Relaxed structures: Ni3Fe

In Ni3Fe, a fraction x of the Ni atoms was replaced by Pt. Every composition used one cell of 8 atoms with 6 of these sites, and the atoms and the lattice relaxed.

NiPt2Fe (P4/mmm), spin-polarized, relaxed in r2SCAN+rVV10:
{"group": "P4/mmm", "cell": {"a": 3.84, "c": 3.627}, "sites": [["Fe", "1a", 0, 0, 0], ["Ni", "1c", 0.5, 0.5, 0], ["Pt", "2e", 0, 0.5, 0.5]]}

NiPt5Fe2 (I4/mmm), spin-polarized, relaxed in r2SCAN:
{"group": "I4/mmm", "cell": {"a": 5.48, "c": 7.555}, "sites": [["Fe", "4c", 0, 0.5, 0], ["Ni", "2b", 0, 0, 0.5], ["Pt", "2a", 0, 0, 0], ["Pt", "8f", 0.25, 0.25, 0.25]]}
